Crystal record: Rb2CdSbH (P21/m)

The starting structure is a calculated one from the Alexandria database (agm005001415).

Method
Our DFT code relaxed the cell in r2SCAN, with our DFT code's soft PAW datasets, plane waves to 500 eV, Gaussian smearing of 0.02 eV. That geometry also served for the hybrid HISS+SOC (our DFT code). A copy was also relaxed with the hybrid HSE06 (our DFT code) and PBEsol (our DFT code).

Computing times, on virtual CPUs of a shared Intel Xeon server
Method | k-points | One run
r2SCAN (our DFT code) | 4×5×3 | 1.9 min on 1 CPU
r2SCAN (VASP) | 4×5×3 | not given
PBEsol (our DFT code) | 4×5×3 | 70 s on 1 CPU
r2SCAN+SOC (our DFT code) | 4×5×3 | 1.8 min on 2 CPUs
HSE06 (our DFT code) | 4×5×3 | 98 s on 4 CPUs
HISS+SOC (our DFT code) | 2×3×2 | 4.7 min on 4 CPUs
One run is the wall time to compute the 10-atom cell from scratch, at fixed geometry with those k-points, plus any analysis of its bands, orbitals and charges, which differs between methods. Semilocal runs correct the energies, forces and stresses of HISS+SOC (our DFT code) for a coarse k-mesh, and a single run's time leaves them out.

HISS is a doubly range-separated hybrid on PBE, with exact exchange only at middle range.

Structure
data_Rb2CdSbH
_symmetry_space_group_name_H-M 'P21/m'
_symmetry_Int_Tables_number 11
_cell_length_a 7.576
_cell_length_b 4.767
_cell_length_c 10.151
_cell_angle_alpha 90
_cell_angle_beta 108.79
_cell_angle_gamma 90
loop_
_atom_site_label
_atom_site_fract_x
_atom_site_fract_y
_atom_site_fract_z
H1 0.1884 0.25 0.1701
Rb1 0.1891 0.75 0.4033
Rb2 0.781 0.25 0.0448
Cd1 0.4479 0.25 0.2426
Sb1 0.3492 0.25 0.7108

Stability
At 0 K, PBEsol finds no imaginary vibration at the zone centre.

Properties
Property | Method and value
Band gap (eV) | r2SCAN gives 1.74, HSE06 gives 2.04, PBEsol gives 1.40, HISS+SOC gives 2.21
Formation energy (eV/atom) | r2SCAN gives −0.421, HSE06 gives −0.359, PBEsol gives −0.301
Volume per atom (Å³) | r2SCAN gives 34.71, HSE06 gives 35.26, PBEsol gives 33.43
Bulk modulus (GPa) | PBEsol gives 15
Harmonic-mean electron mass (m_e) | r2SCAN gives 0.231, PBEsol gives 0.307, HISS+SOC gives 0.344
Shear modulus (GPa) | PBEsol gives 8

In r2SCAN the gap is indirect; the valence edge is mainly Sb p.